Tetragonal Ta5W4Mo from first principles

The starting structure is a calculated one from the Alexandria database (agm003647839).

How was it computed?
The geometry is from r2SCAN (our DFT code, 500 eV cutoff) under symmetry constraints. Single-point runs followed with the hybrid HSE06 (our DFT code). Values from PBEsol (our DFT code) and the machine-learned potential PET-OMAD-S follow a separate relaxation.

Computing times, on virtual CPUs of a shared AMD EPYC server
Method | k-points | One run
r2SCAN (our DFT code) | 10×10×2 | 69 s on 1 CPU
r2SCAN (VASP) | 10×10×2 | not given
PBEsol (our DFT code) | 10×10×2 | 46 s on 1 CPU
r2SCAN+SOC (our DFT code) | 10×10×2 | 1.8 min on 2 CPUs
HSE06 (our DFT code) | 10×10×2 | 61 s on 6 CPUs
PET-OMAD-S | n/a | under 1 s on 1 CPU
One run is the wall time to compute the 10-atom cell from scratch, at fixed geometry with those k-points, plus any analysis of its bands, orbitals and charges, which differs between methods.

HSE06 tends to make a metal's bands too wide and its moments too large, so a GGA is often nearer to measurement. The density of states is a broadened average over interpolated bands, and can be 20% or more from the value at the Fermi level itself.

Where are the atoms?
The crystal is tetragonal, P4/mmm (No. 123), with a = 3.223 Å, c = 16.120 Å. Its sites are Mo 1d (1/2, 1/2, 1/2); Ta 1a (0, 0, 0), 2g (0, 0, 0.2002), 2g (0, 0, 0.4007); W 2h (1/2, 1/2, 0.1000), 2h (1/2, 1/2, 0.3001).

What does the calculation predict?
Property | r2SCAN | HSE06 | PBEsol | PET-OMAD-S
Formation energy (eV/atom) | −0.121 | n/a | −0.123 | −0.094
Volume per atom (Å³) | 16.75 | n/a | 16.46 | 16.48
Bulk modulus (GPa) | n/a | n/a | 261 | 229
Density of states at E_F (states/eV per atom) | 0.70 | 0.62 | 0.68 | n/a
Shear modulus (GPa) | n/a | n/a | 82 | 58
Debye temperature from elasticity (K) | n/a | n/a | 285 | 241
Highest phonon at Γ (cm⁻¹) | n/a | n/a | 231 | 219

It has no band gap in r2SCAN, and the states at the Fermi level are mainly W d and Ta d. It has none in HSE06 either.

What is known of its stability?
At 0 K, PBEsol finds no imaginary vibration at the zone centre.